Crystal record: Ba2MnSeO6 (P4/mmm)

Ba2MnSeO6 was built from Ba2MnTeO6 (Fm-3m) by rearranging the Mn and Te atoms into a pattern of space group P4/mmm, then replacing Te by Se.

Structure relaxed by r2SCAN in a DFT program. Relaxed separately: the hybrid HSE06 and PBEsol.

Computing times, on virtual CPUs of a shared AMD EPYC server
Method | k-points | One run
r2SCAN | 8×8×4 | 2.1 min on 1 CPU
PBEsol | 8×8×4 | 69 s on 1 CPU
r2SCAN+rVV10 | 8×8×4 | 66 s on 1 CPU
HSE06 | 8×8×4 | 2 min on 8 CPUs
PBEsol+DMFT (w2dynamics) | 8×8×4 | not given
One run is the wall time to compute the 10-atom cell from scratch, at fixed geometry with those k-points, plus any analysis of its bands, orbitals and charges, which differs between methods. DMFT's k-points and times are for primitive cells, which can have fewer atoms, and one run covers its bands and all the iterations of its loop.

A machine-learned potential finds that this structure, once disturbed, distorts and gains at least 93 meV per atom. r2SCAN tends to overstate a metal's moments. The formation energy's elemental references include antiferromagnetic fcc Mn. HSE06 tends to make a metal's bands too wide and its moments too large, so a GGA is often nearer to measurement. The density of states is a broadened average over interpolated bands, and can be 20% or more from the value at the Fermi level itself. Bulk Ba2MnSeO6 was computed with parallel spins. At its relaxed geometry under PBEsol, the lower of two antiparallel starts ends about 40 meV per magnetic atom lower, so the moment, gap and stability given are not the ground state's.

The crystal is tetragonal (P4/mmm). Its primitive cell in extended XYZ format, in Å:
10
Lattice="0 4.0115 0 0 0 4.0115 7.9337 0 0" pbc="T T T"
O 2.054 0 0
O 6.03 0 0
O 4.042 2.006 0
O 0.075 2.006 0
O 4.042 0 2.006
O 0.075 0 2.006
Mn 0.075 0 0
Se 4.042 0 0
Ba 1.99 2.006 2.006
Ba 6.095 2.006 2.006

Property | r2SCAN | HSE06 | PBEsol
Formation energy (eV/atom) | −2.049 | −1.814 | −1.956
Spin moment per atom (μB) | 0.33 | 0.36 | 0.32
Volume per atom (Å³) | 12.77 | 12.85 | 12.50
Density of states at E_F (states/eV per atom) | 0.11 | 0.08 | 0.12
Highest phonon at Γ (cm⁻¹) | n/a | n/a | 461

It has no band gap in r2SCAN, and the states at the Fermi level are mainly O p and Mn d. It has none in HSE06 either. Dynamical mean-field theory (PBEsol+DMFT in w2dynamics; U = 6.8 eV and J = 0.76 eV on Mn d; a static U of 8 eV on O p and 3 eV on Se p) describes the paramagnet at 600 K. Such results depend on U and J, and some true Mott insulators stay metals. The paramagnet is a bad metal, in which d electrons of Mn scatter too strongly to form quasiparticles, so it has no mass enhancement. It has unscreened d moments of up to 3.3 μB.

At 0 K, PBEsol finds it unstable in this magnetic order.